Relaxed structures: Ge3N4

In Ge3N4, one Ge atom in 18 was replaced by Rh or Re. All runs used one cell of 42 atoms, in which the atoms and the lattice relaxed.

Rh substituting for Ge in Ge3N4 (P63/m), 1 in 18, spin-polarized, relaxed in HSE06:
42
Lattice="7.9725 0.0768 0 -3.9191 6.9767 0 0 0 9.2442" pbc="T T T"
N 5.436 0.252 0.77
N 1.422 2.354 0.77
Rh -0.442 3.108 0.77
N 5.356 4.526 0.77
N 0.097 4.862 0.77
Ge 1.844 5.432 0.77
Ge -1.414 5.918 0.77
Ge 5.419 1.21 2.329
Ge 2.253 1.744 2.292
N 3.991 2.351 2.304
Ge 4.339 4.134 2.318
N 2.695 4.966 2.309
N -1.542 6.857 2.32
N -1.032 2.118 2.372
N 0.03 4.666 3.806
Ge 1.74 5.348 3.848
Ge -1.404 5.817 3.847
N 5.388 0.193 3.863
N 1.489 2.227 3.873
Ge -0.242 2.831 3.853
N 5.168 4.685 3.856
Ge 5.455 1.206 5.392
Ge 2.341 1.683 5.392
N -1.06 2.264 5.392
N 4.039 2.353 5.392
Ge 4.307 4.158 5.392
N 2.622 4.905 5.392
N -1.467 6.809 5.392
N 5.388 0.193 6.922
N 1.489 2.227 6.912
Ge -0.242 2.831 6.932
N 5.168 4.685 6.929
Ge 1.74 5.348 6.937
Ge -1.404 5.817 6.937
N 0.03 4.666 6.979
N -1.032 2.118 8.413
Ge 5.419 1.21 8.456
Ge 2.253 1.744 8.493
N 3.991 2.351 8.481
Ge 4.339 4.134 8.467
N 2.695 4.966 8.476
N -1.542 6.857 8.465

Rh substituting for Ge in Ge3N4 (P63/m), 1 in 18, spin-polarized, relaxed in PBEsol:
42
Lattice="7.97 0.0756 0 -3.9192 7.0033 0 0 0 9.2577" pbc="T T T"
N 5.401 0.23 0.771
N 1.403 2.429 0.771
Rh -0.488 3.142 0.771
N 5.424 4.492 0.771
N 0.092 4.885 0.771
Ge 1.856 5.434 0.771
Ge -1.405 5.967 0.771
Ge 5.405 1.197 2.332
Ge 2.228 1.773 2.289
N 3.982 2.353 2.303
Ge 4.364 4.132 2.32
N 2.731 4.999 2.312
N -1.582 6.903 2.325
N -1.018 2.084 2.363
N 0.03 4.688 3.804
N 5.352 0.171 3.869
N 1.488 2.286 3.88
Ge -0.268 2.849 3.852
N 5.208 4.67 3.861
Ge 1.755 5.351 3.852
Ge -1.397 5.857 3.852
Ge 5.444 1.19 5.4
Ge 2.326 1.708 5.4
N -1.066 2.255 5.4
N 4.037 2.354 5.4
Ge 4.331 4.158 5.4
N 2.652 4.932 5.4
N -1.499 6.852 5.4
N 5.352 0.171 6.932
N 1.488 2.286 6.921
Ge -0.268 2.849 6.949
N 5.208 4.67 6.939
Ge 1.755 5.351 6.949
Ge -1.397 5.857 6.949
N 0.03 4.688 6.997
N -1.018 2.084 8.438
Ge 5.405 1.197 8.469
Ge 2.228 1.773 8.511
N 3.982 2.353 8.497
Ge 4.364 4.132 8.48
N 2.731 4.999 8.489
N -1.582 6.903 8.476

Rh substituting for Ge in Ge3N4 (P63/m), 1 in 18, spin-polarized, relaxed in r2SCAN:
42
Lattice="7.9844 0.0758 0 -3.9259 6.9872 0 0 0 9.2511" pbc="T T T"
N 5.435 0.253 0.771
N 1.44 2.379 0.771
Rh -0.445 3.112 0.771
N 5.368 4.528 0.771
N 0.095 4.88 0.771
Ge 1.846 5.443 0.771
Ge -1.42 5.933 0.771
Ge 5.424 1.21 2.332
Ge 2.258 1.749 2.295
N 3.998 2.356 2.307
Ge 4.344 4.142 2.32
N 2.702 4.98 2.311
N -1.554 6.871 2.324
N -1.02 2.092 2.378
N 0.027 4.67 3.807
N 5.378 0.188 3.867
N 1.497 2.244 3.877
Ge -0.243 2.831 3.856
N 5.181 4.685 3.859
Ge 1.741 5.353 3.851
Ge -1.408 5.825 3.851
Ge 5.461 1.204 5.396
Ge 2.345 1.687 5.396
N -1.058 2.256 5.396
N 4.045 2.355 5.396
Ge 4.313 4.163 5.396
N 2.629 4.916 5.396
N -1.478 6.821 5.396
N 5.378 0.188 6.926
N 1.497 2.244 6.916
Ge -0.243 2.831 6.937
N 5.181 4.685 6.934
Ge 1.741 5.353 6.942
Ge -1.408 5.825 6.942
N 0.027 4.67 6.986
N -1.02 2.092 8.415
Ge 5.424 1.21 8.46
Ge 2.258 1.749 8.498
N 3.998 2.356 8.486
Ge 4.344 4.142 8.473
N 2.702 4.98 8.482
N -1.554 6.871 8.469

Re substituting for Ge in Ge3N4 (P63/m), 1 in 18, spin-polarized, relaxed in HSE06:
42
Lattice="7.9728 0.0208 0 -3.9684 7.0071 0 0 0 9.2983" pbc="T T T"
N 5.498 0.243 0.775
N 1.336 2.143 0.775
Re -0.518 3.012 0.775
N 5.3 4.477 0.775
N 0.011 4.819 0.775
Ge 1.758 5.419 0.775
Ge -1.454 5.91 0.775
Ge 5.402 1.206 2.347
Ge 2.239 1.679 2.304
N 3.96 2.324 2.316
Ge 4.291 4.114 2.329
N 2.638 4.941 2.313
N -1.552 6.84 2.343
N -1.11 2.286 2.455
N 5.434 0.184 3.882
N 1.473 2.167 3.896
Ge -0.219 2.86 3.921
N 0.028 4.683 3.859
N 5.119 4.663 3.876
Ge 1.731 5.369 3.872
Ge -1.425 5.811 3.873
Ge 5.455 1.189 5.424
Ge 2.335 1.638 5.424
N -1.073 2.31 5.424
N 4.026 2.325 5.424
Ge 4.278 4.137 5.424
N 2.602 4.904 5.424
N -1.483 6.803 5.424
Ge -0.219 2.86 6.927
N 5.434 0.184 6.966
N 1.473 2.167 6.952
N 0.028 4.683 6.989
N 5.119 4.663 6.972
Ge 1.731 5.369 6.976
Ge -1.425 5.811 6.975
N -1.11 2.286 8.393
Ge 5.402 1.206 8.501
Ge 2.239 1.679 8.544
N 3.96 2.324 8.532
Ge 4.291 4.114 8.519
N 2.638 4.941 8.535
N -1.552 6.84 8.505

Re substituting for Ge in Ge3N4 (P63/m), 1 in 18, spin-polarized, relaxed in PBEsol:
42
Lattice="7.9738 0.0191 0 -3.9704 7.0338 0 0 0 9.3191" pbc="T T T"
N 5.482 0.214 0.777
N 1.292 2.206 0.777
Re -0.584 3.043 0.777
N 5.382 4.422 0.777
N 0.005 4.819 0.777
Ge 1.772 5.409 0.777
Ge -1.443 5.954 0.777
Ge 5.387 1.191 2.346
Ge 2.211 1.709 2.301
N 3.95 2.323 2.318
Ge 4.32 4.108 2.334
N 2.671 4.959 2.317
N -1.583 6.885 2.35
N -1.126 2.293 2.458
N 5.429 0.168 3.889
N 1.47 2.21 3.907
Ge -0.236 2.885 3.929
N 0.032 4.71 3.857
N 5.152 4.659 3.885
Ge 1.75 5.376 3.88
Ge -1.419 5.852 3.881
Ge 5.452 1.177 5.436
Ge 2.327 1.659 5.436
N -1.09 2.326 5.436
N 4.029 2.326 5.436
Ge 4.304 4.138 5.436
N 2.625 4.917 5.436
N -1.498 6.844 5.436
Ge -0.236 2.885 6.943
N 5.429 0.168 6.983
N 1.47 2.21 6.965
N 0.032 4.71 7.015
N 5.152 4.659 6.988
Ge 1.75 5.376 6.993
Ge -1.419 5.852 6.992
N -1.126 2.293 8.414
Ge 5.387 1.191 8.526
Ge 4.32 4.108 8.539
N -1.583 6.885 8.522
Ge 2.211 1.709 8.571
N 3.95 2.323 8.554
N 2.671 4.959 8.555

Re substituting for Ge in Ge3N4 (P63/m), 1 in 18, spin-polarized, relaxed in r2SCAN:
42
Lattice="7.9834 0.0173 0 -3.9767 7.0192 0 0 0 9.3077" pbc="T T T"
N 5.503 0.239 0.776
N 1.336 2.144 0.776
Re -0.513 3.013 0.776
N 5.305 4.482 0.776
N 0.004 4.825 0.776
Ge 1.757 5.426 0.776
Ge -1.461 5.924 0.776
Ge 5.409 1.205 2.348
Ge 2.243 1.682 2.309
N 3.966 2.327 2.319
Ge 4.294 4.12 2.331
N 2.639 4.946 2.316
N -1.559 6.853 2.349
N -1.109 2.285 2.458
N 5.436 0.18 3.886
N 1.477 2.178 3.902
Ge -0.22 2.864 3.926
N 0.025 4.69 3.862
N 5.128 4.664 3.88
Ge 1.731 5.376 3.877
Ge -1.429 5.821 3.878
Ge 5.461 1.187 5.43
Ge 2.338 1.64 5.43
N -1.078 2.314 5.43
N 4.032 2.325 5.43
Ge 4.283 4.14 5.43
N 2.606 4.91 5.43
N -1.491 6.815 5.43
Ge -0.22 2.864 6.933
N 5.436 0.18 6.973
N 1.477 2.178 6.957
N 0.025 4.69 6.997
N 5.128 4.664 6.979
Ge 1.731 5.376 6.982
Ge -1.429 5.821 6.981
N -1.109 2.285 8.401
Ge 5.409 1.205 8.511
N 3.966 2.327 8.54
Ge 4.294 4.12 8.528
N 2.639 4.946 8.543
N -1.559 6.853 8.51
Ge 2.243 1.682 8.55
